Relaxed structures from a DFT study of Na on Si's site in SiO2 (P3221)

They can include metastable forms and reference structures, such as a clean host or a free molecule. Learned potentials proposed many of the starting structures, and made any amorphous part.

A periodic cell (NaO108Si53, charge -3), relaxed in r2SCAN:
162
Lattice="7.3794 -4.2605 -10.8317 0 8.521 -10.8317 7.3794 4.2605 10.8317" pbc="T T T"
O 5.776 3.554 -16.924
Si 6.348 2.161 -16.353
O 7.784 2.353 -15.673
O 7.724 6.187 -14.939
Si 11.061 6.312 -14.552
Si 8.793 1.962 -14.48
Si 6.248 6.341 -14.363
O 8.2 0.63 -13.767
O 5.709 4.96 -13.728
O 10.624 4.998 -13.735
O 8.772 3.145 -13.358
O 11.166 7.481 -13.399
O 6.233 7.468 -13.196
Si 9.673 4.287 -12.669
Si 7.251 0.003 -12.634
Si 4.791 4.277 -12.593
O 6.281 1.112 -11.959
O 8.705 5.384 -11.974
O 3.796 5.317 -11.891
O 13.076 7.824 -11.554
O 8.194 -0.623 -11.496
O 5.772 3.643 -11.474
O 10.582 3.631 -11.491
O 3.244 7.798 -11.539
O 8.17 7.92 -11.459
Si 6.243 2.255 -10.816
Si 8.662 6.517 -10.828
Si 3.681 6.477 -10.731
O 7.716 2.442 -10.194
O 10.122 6.751 -10.185
O 5.175 6.694 -10.148
O 10.17 1.736 -9.686
O 7.657 6.016 -9.673
O 12.599 5.981 -9.749
O 7.781 -2.362 -9.605
O 5.223 1.844 -9.636
O 2.679 5.943 -9.6
Si 11.183 6.277 -9.059
Si 8.721 1.973 -9.02
Si 3.776 2.085 -8.966
Si 1.155 6.079 -8.99
Si 6.206 6.258 -8.998
Si 6.345 -2.166 -8.925
O 3.333 8.909 -8.885
O 10.678 4.903 -8.385
O 8.232 9.162 -8.377
O 13.148 9.223 -8.356
O 8.217 0.634 -8.295
O 5.736 4.887 -8.295
O 8.783 3.155 -7.917
O 6.359 7.395 -7.873
O 11.301 7.423 -7.932
O 6.239 -0.973 -7.832
O 3.814 3.211 -7.811
O 0.858 6.843 -7.681
Si 9.743 4.256 -7.247
Na 2.062 8.518 -7.218
Si 7.286 8.521 -7.221
Si 12.262 8.519 -7.221
Si 7.212 0.111 -7.122
Si 4.711 4.39 -7.136
O 8.221 -2.6 -6.755
O 6.251 1.354 -6.676
O 11.199 1.05 -6.63
O 13.618 5.231 -6.616
O 8.828 5.39 -6.565
O 3.809 5.583 -6.583
O 6.359 9.646 -6.565
O 11.304 9.614 -6.506
O 0.847 3.629 -6.165
O 3.308 -0.644 -6.065
O 10.674 3.575 -6.122
O 8.235 7.882 -6.067
O 5.601 3.752 -5.931
O 8.008 -0.259 -5.763
O 3.34 8.132 -5.553
Si 8.537 -1.819 -5.46
Si 11.157 2.178 -5.478
Si 3.81 -2.015 -5.385
Si 1.346 2.293 -5.431
Si 6.186 2.347 -5.403
Si 8.778 6.514 -5.406
Si 3.804 6.681 -5.332
O 10.066 -1.687 -4.862
O 12.601 2.424 -4.805
O 2.792 2.534 -4.76
O 5.378 6.609 -4.834
O 10.251 6.757 -4.795
O 5.228 -1.716 -4.698
O 7.646 2.573 -4.74
O 10.122 1.742 -4.317
O 12.712 5.989 -4.299
O 10.13 10.299 -4.257
O 5.181 10.359 -4.291
O 5.223 1.734 -4.25
O 2.902 5.902 -4.158
O 7.828 5.985 -4.212
Si 3.775 2.002 -3.589
Si 8.689 2.015 -3.635
Si 13.627 2.013 -3.63
Si 6.321 6.171 -3.642
Si 11.273 6.251 -3.641
Si 8.668 10.531 -3.615
O 3.203 0.635 -2.958
O 13.155 0.623 -2.975
O 5.811 4.795 -2.972
O 10.722 4.886 -2.97
O 8.177 9.128 -2.982
O 8.174 0.66 -2.939
O 8.85 3.133 -2.471
O 13.669 3.152 -2.485
O 6.347 7.291 -2.472
O 11.313 7.367 -2.471
O 8.707 11.664 -2.469
O 3.894 3.102 -2.413
Si 12.166 -0.009 -1.86
Si 2.293 -0.017 -1.778
Si 7.233 0.059 -1.773
Si 4.833 4.263 -1.804
Si 9.786 4.263 -1.806
Si 7.236 8.469 -1.839
O 11.311 1.165 -1.151
O 3.891 5.425 -1.203
O 6.238 9.582 -1.247
O 1.392 1.127 -1.092
O 6.347 1.241 -1.144
O 8.848 5.393 -1.145
O 8.173 7.865 -0.673
O 10.716 3.641 -0.638
O 5.8 3.73 -0.627
Si 6.242 10.709 -0.081
Si 1.41 2.301 0.038
Si 11.269 2.273 0.026
Si 6.316 2.352 0.034
Si 3.775 6.525 -0.027
Si 8.687 6.508 0.021
O 7.713 10.876 0.503
O 7.823 2.54 0.604
O 2.899 2.618 0.55
O 5.223 6.793 0.634
O 12.709 2.531 0.684
O 10.121 6.779 0.704
O 7.644 5.946 1.125
O 10.247 1.761 1.178
O 5.375 1.902 1.224
Si 3.801 1.838 1.724
Si 8.776 2.007 1.794
Si 6.184 6.175 1.788
O 7.994 8.781 2.133
O 5.596 4.769 2.312
O 10.679 4.944 2.505
O 3.81 2.939 2.972
O 8.832 3.131 2.953
O 6.251 7.164 3.063
Si 4.714 4.132 3.523
Si 7.212 8.411 3.501
Si 9.749 4.265 3.632
O 8.794 5.367 4.305
O 5.745 3.635 4.677
Si 6.211 2.267 5.387
O 7.663 2.507 6.06
O 7.717 6.087 6.573

A periodic cell (NaO108Si53, charge -1), relaxed in r2SCAN:
162
Lattice="7.3794 -4.2605 -10.8317 0 8.521 -10.8317 7.3794 4.2605 10.8317" pbc="T T T"
O 5.84 4.991 -19.179
Na 8.62 4.521 -19.046
O 5.747 3.662 -16.999
O 9.071 4.96 -16.952
Si 8.811 6.357 -16.091
O 6.987 2.382 -15.109
O 7.683 6.037 -14.981
Si 8.431 2.005 -14.491
Si 11.262 6.229 -14.383
Si 6.198 6.284 -14.412
O 5.615 4.895 -13.853
O 8.272 0.593 -13.714
O 10.702 4.872 -13.742
O 8.781 3.136 -13.389
O 6.231 7.367 -13.211
O 11.52 7.224 -13.136
Si 4.774 4.197 -12.667
Si 9.685 4.248 -12.669
Si 7.232 0.003 -12.634
O 6.309 1.162 -11.999
O 3.767 5.255 -11.999
O 8.737 5.401 -12.048
O 8.232 7.921 -11.554
O 10.544 3.626 -11.451
O 5.781 3.662 -11.517
O 3.189 7.728 -11.545
O 8.079 -0.648 -11.443
O 13.324 7.916 -11.27
Si 8.718 6.529 -10.893
Si 6.229 2.273 -10.832
Si 11.098 2.289 -10.751
Si 3.735 6.396 -10.84
O 5.226 6.64 -10.277
O 10.192 6.716 -10.254
O 7.653 2.462 -10.108
O 5.148 1.816 -9.719
O 2.785 5.827 -9.666
O 7.721 6.066 -9.712
O 7.805 -2.384 -9.561
O 12.642 6.006 -9.566
O 10.145 1.884 -9.519
Si 6.286 -2.148 -9.058
Si 3.697 2.098 -9.072
Si 6.242 6.253 -9.087
Si 11.154 6.309 -9.022
Si 8.67 2.074 -8.913
O 3.281 9.039 -8.886
Si 1.529 6.044 -8.682
O 8.101 9.231 -8.592
O 5.807 4.871 -8.384
O 10.592 5.01 -8.258
O 8.24 0.689 -8.218
O 6.226 -0.971 -7.965
O 6.29 7.428 -7.982
O 11.216 7.552 -7.984
O 3.789 3.246 -7.946
O 8.683 3.252 -7.807
Si 7.223 8.595 -7.392
Si 4.769 4.345 -7.251
O 1.908 6.812 -7.318
Si 12.183 8.618 -7.271
Si 7.297 -0.069 -7.158
Si 9.68 4.32 -7.114
O 3.923 5.56 -6.684
O 6.316 9.722 -6.694
O 11.153 1.071 -6.624
O 13.705 5.404 -6.585
O 11.263 9.741 -6.586
O 8.79 5.419 -6.358
O 8.218 -1.045 -6.259
O 6.441 1.004 -6.328
O 8.25 7.994 -6.295
O 3.261 -0.558 -6.098
O 5.641 3.557 -6.129
O 10.652 3.574 -6.063
O 0.678 3.59 -5.936
Si 3.094 6.805 -5.924
O 2.956 8.543 -5.719
Si 13.303 6.482 -5.455
Si 3.786 -1.923 -5.421
Si 1.288 2.222 -5.361
Si 11.137 2.168 -5.444
Si 6.238 2.283 -5.361
Si 8.367 6.651 -5.407
O 4.462 7.096 -4.857
O 5.246 -1.689 -4.773
O 12.592 2.323 -4.762
O 2.772 2.457 -4.785
O 11.897 6.041 -4.809
O 2.113 6.091 -4.819
O 7.679 2.637 -4.716
O 6.974 6.329 -4.698
O 10.16 -1.646 -4.553
O 10.105 1.687 -4.296
O 9.495 6.911 -4.291
O 5.271 10.271 -4.331
O 10.145 10.366 -4.267
O 5.241 1.834 -4.172
Si 5.62 6.645 -3.862
Si 8.66 10.601 -3.665
Si 8.664 1.945 -3.633
Si 3.76 2.041 -3.574
Si 13.621 1.957 -3.57
Si 10.812 6.262 -3.645
O 8.073 0.536 -3.115
O 5.29 5.248 -3.09
O 10.465 4.812 -3.031
O 8.109 9.243 -3.012
O 3.272 0.662 -2.902
O 13.205 0.614 -2.793
O 6.008 7.729 -2.67
O 3.769 3.197 -2.454
O 13.646 3.194 -2.53
O 11.331 7.224 -2.465
O 8.686 11.751 -2.53
O 8.784 2.923 -2.36
Si 4.685 4.394 -1.871
Si 7.161 8.56 -1.893
Si 2.306 -0.002 -1.788
Si 7.223 0 -1.837
Si 9.69 4.125 -1.797
Si 12.344 -0.099 -1.636
O 6.376 1.203 -1.197
O 11.272 0.951 -1.037
O 1.431 1.133 -1.048
O 8.75 5.164 -1.03
O 3.74 5.349 -0.983
O 5.864 3.765 -0.949
O 8.067 7.631 -0.945
O 6.603 9.714 -0.9
O 10.787 3.548 -0.771
Si 6.32 2.435 -0.142
Si 11.225 2.201 -0.024
Si 1.417 2.333 0.037
Si 8.617 6.43 -0.047
Si 6.438 10.802 0.285
O 12.71 2.47 0.542
O 7.801 2.675 0.491
O 2.862 2.746 0.569
O 10.057 6.804 0.585
O 5.199 6.842 0.654
O 5.333 2.059 1.052
O 10.212 1.862 1.183
O 7.627 6.055 1.174
O 7.764 11.105 1.212
Si 3.819 1.945 1.678
Si 8.7 2.103 1.705
Si 6.164 6.26 1.817
O 5.609 4.854 2.366
O 10.563 4.982 2.432
O 8.187 8.886 2.477
O 8.749 3.156 2.933
O 3.845 2.979 2.973
O 6.215 7.305 3.054
Si 4.713 4.189 3.546
Si 9.666 4.307 3.591
Si 7.192 8.433 3.67
O 8.704 5.402 4.27
O 5.703 3.68 4.73
Si 6.239 2.286 5.325
O 7.705 2.545 5.952
O 7.715 5.954 6.661

A periodic cell (NaO108Si53, charge +1), relaxed in r2SCAN:
162
Lattice="7.3794 -4.2605 -10.8317 0 8.521 -10.8317 7.3794 4.2605 10.8317" pbc="T T T"
Na 8.101 4.282 -18.707
O 5.799 3.648 -16.956
O 9.315 5.157 -17.007
O 7.717 5.996 -15.178
O 6.958 2.34 -15.013
Si 6.253 6.205 -14.486
Si 8.398 1.933 -14.423
Si 11.306 6.209 -14.26
O 5.73 4.8 -13.901
O 10.648 4.822 -13.786
O 8.305 0.485 -13.713
O 8.825 3.034 -13.332
O 6.325 7.25 -13.255
O 11.601 7.083 -12.943
Si 4.796 4.174 -12.736
Si 7.289 -0.084 -12.593
Si 9.704 4.187 -12.64
O 3.849 5.332 -12.117
O 6.383 1.126 -12.046
O 8.755 5.318 -11.99
O 5.706 3.592 -11.532
O 10.622 3.577 -11.464
O 8.247 7.828 -11.503
O 8.129 -0.683 -11.351
O 3.133 7.76 -11.409
O 13.487 7.848 -11.228
Si 6.236 2.221 -10.868
Si 3.789 6.377 -10.893
Si 8.731 6.445 -10.823
Si 11.104 2.23 -10.727
O 5.252 6.678 -10.286
O 10.202 6.621 -10.175
O 7.649 2.513 -10.14
O 5.194 1.641 -9.777
O 2.884 5.742 -9.702
O 7.732 -2.604 -9.594
O 7.708 6.007 -9.647
O 10.116 1.836 -9.52
O 12.69 5.979 -9.514
O 0.469 6.754 -9.483
Si 3.724 1.909 -9.173
Si 6.219 6.227 -9.067
Si 6.259 -2.278 -8.991
Si 11.182 6.194 -8.963
Si 8.632 2.058 -8.937
Si 1.703 5.972 -8.649
O 8.014 9.164 -8.582
O 5.681 4.867 -8.397
O 13.161 9.083 -8.375
O 8.095 0.668 -8.323
O 10.637 4.864 -8.237
O 3.126 9.335 -8.196
O 3.845 3.013 -8.009
O 6.207 7.389 -7.936
O 11.207 7.385 -7.86
O 6.41 -1.259 -7.765
O 8.692 3.164 -7.766
Si 7.157 8.563 -7.357
Si 4.839 4.052 -7.291
O 2.307 6.78 -7.308
Si 12.153 8.511 -7.228
Si 7.363 -0.12 -7.135
Si 9.656 4.271 -7.087
O 3.289 9.397 -6.75
O 6.233 9.703 -6.673
O 11.274 1.243 -6.607
O 11.252 9.676 -6.605
O 8.708 5.412 -6.463
O 13.82 5.438 -6.536
O 3.896 4.99 -6.4
O 5.863 3.331 -6.296
O 8.511 -0.802 -6.22
O 6.419 0.795 -6.231
O 8.174 7.979 -6.249
O 3.254 -0.621 -6.129
O 10.567 3.624 -5.913
Si 3.189 6.326 -5.897
O 0.644 3.498 -5.835
Si 3.784 -1.981 -5.443
Si 1.275 2.1 -5.354
Si 13.306 6.46 -5.395
Si 8.297 6.586 -5.436
Si 6.306 2.13 -5.342
Si 11.164 2.239 -5.344
Si 8.944 -1.989 -5.24
O 4.373 7.068 -4.979
O 5.243 -1.759 -4.788
O 2.764 2.314 -4.79
O 11.878 6.02 -4.819
O 2.029 6.08 -4.826
O 6.869 6.265 -4.765
O 12.617 2.394 -4.654
O 7.741 2.495 -4.704
O 10.237 -1.567 -4.4
O 9.421 6.768 -4.308
O 5.278 10.23 -4.268
O 10.15 10.288 -4.294
O 10.169 1.606 -4.239
O 5.256 1.848 -4.152
Si 5.56 6.623 -3.894
Si 10.779 6.217 -3.655
Si 8.677 10.533 -3.683
Si 8.719 1.85 -3.593
Si 3.761 1.972 -3.571
Si 13.645 1.861 -3.52
O 8.125 0.452 -3.051
O 5.166 5.256 -3.098
O 10.511 4.782 -2.973
O 8.086 9.188 -3.04
O 3.337 0.589 -2.851
O 13.174 0.495 -2.807
O 5.956 7.725 -2.725
O 3.692 3.162 -2.484
O 11.271 7.27 -2.541
O 8.745 11.652 -2.52
O 13.75 3.019 -2.397
O 8.81 2.851 -2.341
Si 4.619 4.334 -1.88
Si 7.162 8.5 -1.914
Si 2.311 -0.061 -1.786
Si 7.252 -0.105 -1.803
Si 9.714 4.052 -1.778
Si 12.435 -0.184 -1.546
O 1.36 1.081 -1.144
O 6.338 1.052 -1.148
O 8.085 7.508 -1.056
O 5.759 3.624 -0.951
O 8.718 5.039 -1.01
O 11.4 0.873 -0.911
O 3.712 5.264 -0.936
O 10.808 3.473 -0.754
O 6.695 9.612 -0.813
Si 6.245 2.309 -0.133
Si 8.655 6.361 -0.102
Si 1.308 2.183 0.025
Si 11.216 2.153 0.048
Si 6.521 10.723 0.356
O 7.686 2.607 0.537
O 10.129 6.702 0.478
O 2.777 2.408 0.624
O 12.636 2.517 0.73
O 5.21 6.75 0.677
O 5.235 1.898 1.095
O 10.122 1.777 1.167
O 7.699 6.114 1.17
Si 8.629 2.033 1.719
Si 3.811 2.134 1.81
Si 6.248 6.302 1.827
O 10.525 4.816 2.327
O 5.808 4.894 2.475
O 8.407 8.866 2.679
O 3.838 3.282 2.909
O 8.691 3.069 2.956
O 6.272 7.412 3.003
Si 9.648 4.223 3.553
Si 4.818 4.345 3.62
Si 7.268 8.427 3.75
O 8.709 5.357 4.214
O 5.658 3.655 4.808
Si 6.225 2.257 5.37
O 7.707 2.504 5.951
O 7.703 5.794 6.652

A periodic cell (NaO108Si53, charge +3), relaxed in r2SCAN:
162
Lattice="7.3794 -4.2605 -10.8317 0 8.521 -10.8317 7.3794 4.2605 10.8317" pbc="T T T"
O 5.737 3.588 -16.926
Si 6.246 2.172 -16.347
O 7.679 2.364 -15.637
O 7.69 6.395 -14.919
Si 8.598 1.922 -14.388
Si 6.164 6.295 -14.37
Si 11.144 6.361 -14.352
O 5.882 4.805 -13.855
O 10.512 4.963 -13.867
O 8.039 0.583 -13.716
O 8.69 3.136 -13.325
O 6.141 7.406 -13.167
O 11.415 7.279 -13.06
Si 4.87 4.218 -12.729
Si 9.62 4.283 -12.681
Si 7.102 -0.04 -12.569
O 3.989 5.484 -12.24
O 6.156 1.116 -11.961
O 8.693 5.41 -11.983
O 10.599 3.664 -11.554
O 8.227 7.934 -11.575
O 5.684 3.654 -11.459
O 8.046 -0.626 -11.396
O 3.159 7.832 -11.372
O 13.283 7.958 -11.415
Si 11.105 2.296 -10.869
Si 3.77 6.412 -10.935
Si 13.551 6.474 -10.868
Si 8.628 -1.982 -10.764
Si 6.181 2.257 -10.819
Si 8.668 6.546 -10.836
O 7.66 2.474 -10.224
O 10.113 6.783 -10.185
O 5.105 6.728 -10.103
O 2.752 5.524 -10.005
O 10.119 1.786 -9.695
O 12.569 6.05 -9.683
O 7.618 6.16 -9.672
O 7.685 -2.497 -9.562
O 5.198 1.808 -9.621
Si 8.658 2 -9.051
Si 3.76 2.015 -8.952
Si 6.18 6.329 -8.971
Si 11.111 6.27 -9.022
Si 6.235 -2.213 -8.918
O 3.447 8.946 -8.576
O 8.223 9.144 -8.488
O 8.138 0.623 -8.382
O 10.603 4.862 -8.424
O 13.02 9.18 -8.363
O 5.72 4.963 -8.257
O 8.709 3.116 -7.884
O 3.808 3.172 -7.83
O 11.185 7.365 -7.842
O 6.253 7.522 -7.841
O 6.38 -1.174 -7.674
O 2.121 8.856 -7.719
Si 9.669 4.247 -7.261
Si 7.356 8.581 -7.268
Si 7.213 0.106 -7.169
Si 4.73 4.31 -7.162
O 2.102 7.7 -7.16
Si 12.131 8.503 -7.197
O 13.771 5.398 -6.764
O 11.176 1.072 -6.626
O 6.216 1.251 -6.614
O 8.745 5.395 -6.609
Na 4.535 8.879 -6.586
O 6.486 9.78 -6.584
O 3.775 5.46 -6.537
O 11.197 9.615 -6.5
O 0.785 3.627 -6.062
O 10.609 3.607 -6.108
O 8.248 7.93 -6.111
O 3.21 -0.645 -6.018
O 8.195 -0.248 -5.906
O 5.602 3.706 -5.947
O 2.853 7.817 -5.779
Si 11.143 2.226 -5.487
Si 8.682 6.519 -5.458
Si 3.721 -2.025 -5.37
Si 1.296 2.252 -5.384
Si 6.126 2.298 -5.384
Si 3.611 6.403 -5.255
O 12.57 2.449 -4.79
O 10.11 6.73 -4.762
O 5.164 -1.761 -4.696
O 2.75 2.47 -4.729
O 7.591 2.537 -4.717
O 5.056 6.892 -4.66
Si 8.585 -0.877 -4.51
O 5.049 10.3 -4.473
O 10.118 -1.289 -4.446
O 12.574 5.876 -4.412
O 7.572 6.073 -4.368
O 10.092 1.727 -4.336
O 5.188 1.702 -4.216
O 10.086 10.266 -4.211
O 2.71 5.803 -4.085
Si 8.68 2.044 -3.67
Si 11.174 6.189 -3.681
Si 3.731 1.956 -3.554
Si 13.574 1.986 -3.607
Si 6.17 6.268 -3.622
Si 8.676 10.522 -3.505
O 8.185 0.391 -3.253
O 5.621 4.87 -3.056
O 13.088 0.57 -2.998
O 10.595 4.824 -3.024
O 3.215 0.582 -2.88
O 8.182 9.116 -2.847
O 11.33 7.317 -2.528
O 8.787 3.011 -2.392
O 3.827 3.071 -2.388
O 13.567 3.068 -2.404
O 6.415 7.242 -2.327
O 8.714 11.613 -2.329
Si 7.201 -0.031 -1.83
Si 9.708 4.248 -1.815
Si 4.737 4.275 -1.832
Si 7.16 8.533 -1.767
Si 2.269 -0.01 -1.709
Si 12.282 0.024 -1.715
O 6.496 1.309 -1.34
O 3.82 5.42 -1.18
O 8.782 5.477 -1.226
O 6.11 9.608 -1.223
O 1.353 1.153 -1.083
O 11.358 1.181 -1.085
O 5.759 3.729 -0.696
O 10.636 3.685 -0.63
O 8.167 8.092 -0.368
Si 6.301 2.347 -0.089
Si 11.231 2.336 0.047
Si 8.673 6.442 0.053
O 7.706 10.622 0.484
O 7.721 2.568 0.623
O 5.181 6.825 0.622
O 2.719 2.56 0.695
O 10.083 6.758 0.726
O 12.647 2.647 0.754
Si 8.602 9.37 0.896
O 5.233 1.747 0.983
O 7.58 5.947 1.096
O 10.198 1.83 1.175
Si 3.809 1.978 1.706
Si 8.73 2.049 1.777
Si 6.124 6.2 1.772
O 5.568 4.786 2.305
O 8.195 8.728 2.283
O 10.619 4.89 2.503
O 3.944 2.895 3.043
O 8.738 3.119 2.985
O 6.239 7.219 3.024
Si 4.76 4.205 3.575
Si 7.227 8.383 3.559
Si 9.673 4.254 3.652
O 8.728 5.391 4.284
O 5.788 3.735 4.737
Si 6.263 2.367 5.427
O 7.611 2.537 6.244
O 7.665 6.049 6.614

A periodic cell (NaO108Si53, atomic moments summing to 0.9 μB), relaxed in r2SCAN:
162
Lattice="7.3794 -4.2605 -10.8317 0 8.521 -10.8317 7.3794 4.2605 10.8317" pbc="T T T"
Na 8.469 4.454 -18.933
O 5.768 3.664 -16.986
O 9.086 4.865 -16.771
Si 8.855 6.395 -16.045
O 6.996 2.396 -15.088
O 7.693 6.061 -14.995
Si 8.437 2.044 -14.463
Si 11.305 6.195 -14.361
Si 6.203 6.286 -14.41
O 10.672 4.825 -13.81
O 5.663 4.886 -13.841
O 8.323 0.603 -13.728
O 8.754 3.139 -13.318
O 6.242 7.368 -13.211
O 11.565 7.137 -13.081
Si 4.775 4.206 -12.677
Si 9.693 4.259 -12.657
Si 7.301 0.009 -12.626
O 3.778 5.312 -12.056
O 8.778 5.444 -12.056
O 6.369 1.172 -12.013
O 5.736 3.654 -11.499
O 8.224 7.937 -11.526
O 8.158 -0.621 -11.414
O 10.569 3.648 -11.447
O 3.132 7.767 -11.423
O 13.461 7.832 -11.314
Si 8.73 6.546 -10.875
Si 6.228 2.268 -10.833
Si 3.736 6.387 -10.846
Si 11.093 2.297 -10.743
O 5.222 6.653 -10.284
O 10.195 6.723 -10.218
O 7.644 2.491 -10.097
O 5.155 1.756 -9.739
O 2.822 5.765 -9.668
O 7.718 6.063 -9.714
O 7.771 -2.466 -9.588
O 10.127 1.865 -9.529
O 12.653 6.015 -9.549
Si 6.262 -2.205 -9.052
Si 3.711 2.061 -9.08
Si 6.24 6.255 -9.094
Si 11.158 6.275 -9
Si 8.656 2.062 -8.914
Si 1.581 5.98 -8.667
O 8.095 9.227 -8.595
O 3.291 9.084 -8.535
O 5.803 4.875 -8.391
O 13.181 9.175 -8.389
O 8.202 0.66 -8.255
O 10.598 4.952 -8.273
O 6.257 7.444 -7.998
O 6.272 -1.088 -7.901
O 3.824 3.192 -7.942
O 11.202 7.479 -7.914
O 8.695 3.201 -7.772
Si 7.203 8.603 -7.402
Si 4.808 4.28 -7.256
O 2.005 6.785 -7.326
Si 12.17 8.578 -7.26
Si 7.323 -0.117 -7.157
Si 9.679 4.299 -7.109
O 6.296 9.743 -6.713
O 11.19 1.114 -6.575
O 13.753 5.42 -6.568
O 3.944 5.451 -6.614
O 11.273 9.732 -6.601
O 8.777 5.419 -6.396
O 8.325 -1.058 -6.288
O 6.441 0.91 -6.301
O 8.206 7.992 -6.296
O 5.707 3.492 -6.167
O 3.25 -0.575 -6.089
O 10.643 3.598 -6.017
Si 3.165 6.752 -5.955
O 3.057 8.661 -6.02
O 0.672 3.573 -5.865
Si 3.791 -1.941 -5.427
Si 6.259 2.22 -5.369
Si 11.161 2.209 -5.388
Si 13.316 6.482 -5.436
Si 8.362 6.641 -5.429
Si 1.29 2.187 -5.332
O 4.507 7.143 -4.924
O 5.252 -1.706 -4.776
O 7.716 2.564 -4.764
O 11.917 6.027 -4.789
O 2.137 6.263 -4.794
O 2.773 2.408 -4.748
O 12.617 2.378 -4.71
O 6.986 6.288 -4.689
O 10.219 -1.639 -4.536
O 9.515 6.932 -4.346
O 5.307 10.243 -4.317
O 10.171 10.32 -4.266
O 10.147 1.702 -4.233
O 5.262 1.828 -4.161
Si 5.628 6.641 -3.876
Si 10.805 6.276 -3.654
Si 8.69 10.563 -3.66
Si 8.673 1.931 -3.63
Si 3.783 2.012 -3.551
Si 13.639 1.94 -3.533
O 8.096 0.52 -3.097
O 5.241 5.254 -3.108
O 10.414 4.846 -3.029
O 8.113 9.223 -2.996
O 3.331 0.63 -2.849
O 13.156 0.61 -2.779
O 6.006 7.716 -2.683
O 13.738 3.157 -2.477
O 11.317 7.254 -2.484
O 8.738 11.711 -2.523
O 8.708 2.952 -2.389
O 3.767 3.182 -2.441
Si 4.664 4.398 -1.871
Si 7.19 8.494 -1.891
Si 2.315 -0.017 -1.772
Si 7.225 0.004 -1.824
Si 9.697 4.081 -1.81
Si 12.397 -0.174 -1.599
O 6.356 1.204 -1.201
O 1.398 1.137 -1.106
O 8.114 7.481 -1.056
O 3.727 5.361 -0.986
O 11.327 0.796 -0.886
O 10.859 3.388 -0.942
O 5.815 3.763 -0.912
O 8.829 5.036 -0.88
O 6.679 9.579 -0.799
Si 6.287 2.421 -0.133
Si 11.234 2.144 -0.018
Si 1.376 2.285 0.027
Si 8.652 6.38 -0.03
Si 6.487 10.733 0.316
O 7.748 2.676 0.518
O 2.828 2.549 0.64
O 12.689 2.501 0.583
O 10.077 6.819 0.593
O 5.19 6.83 0.681
O 5.301 1.983 1.068
O 10.18 1.906 1.172
O 7.633 6.09 1.185
O 7.8 11.05 1.269
Si 8.674 2.114 1.715
Si 3.848 1.984 1.789
Si 6.177 6.28 1.838
O 5.646 4.866 2.403
O 10.562 4.947 2.419
O 8.252 8.838 2.544
O 3.863 3.048 3.017
O 8.721 3.154 2.95
O 6.223 7.321 3.079
Si 4.76 4.245 3.607
Si 9.663 4.294 3.593
Si 7.217 8.418 3.719
O 8.715 5.409 4.265
O 5.727 3.692 4.781
Si 6.268 2.28 5.338
O 7.738 2.515 5.955
O 7.714 5.885 6.673
